Fe2IrPtNi4 (Pmm2)

Fe2IrPtNi4 was derived from Fe2CoPtNi4 (Pmm2; itself made from Ni3Fe by substitution) by replacing Co by Ir.

VASP relaxed the cell in PBEsol, with PBE PAW potentials (Fe, Ni, Ir, Pt), a 500 eV cutoff, Gaussian smearing of 0.1 eV. A copy was also relaxed with the machine-learned potential PET-OMat-S.

Computing times, on virtual CPUs of a shared Intel Xeon server
Method | k-points | One run
PBEsol (VASP) | 10×11×5 | 3 min on 6 CPUs
PET-OMat-S | n/a | under 1 s on 1 CPU
One run is the wall time to compute the 8-atom cell from scratch, at fixed geometry with those k-points, plus any analysis of its bands, orbitals and charges, which differs between methods.

The density of states is a broadened average over interpolated bands, and can be 20% or more from the value at the Fermi level itself. The spins were started parallel, and another order may lie lower.

data_Fe2IrPtNi4
_symmetry_space_group_name_H-M 'Pmm2'
_symmetry_Int_Tables_number 25
_cell_length_a 3.59
_cell_length_b 3.672
_cell_length_c 7.172
_cell_angle_alpha 90
_cell_angle_beta 90
_cell_angle_gamma 90
loop_
_atom_site_label
_atom_site_fract_x
_atom_site_fract_y
_atom_site_fract_z
Fe1 0 0 0.992
Fe2 0 0 0.5074
Ir1 0.5 0 0.2383
Ni1 0.5 0 0.7598
Ni2 0.5 0.5 0.9937
Ni3 0 0.5 0.7604
Ni4 0 0.5 0.2394
Pt1 0.5 0.5 0.5089

Property | PBEsol | PET-OMat-S
Formation energy (eV/atom) | −0.068 | −0.095
Spin moment per atom (μB) | 1.14 | n/a
Volume per atom (Å³) | 11.82 | 12.23
Bulk modulus (GPa) | n/a | 120
Density of states at E_F (states/eV per atom) | 1.02 | n/a

It has no band gap in PBEsol, and the states at the Fermi level are mainly Ni d and Fe d.

At 0 K, PET-OMat-S finds no imaginary vibration in a supercell of 32 atoms.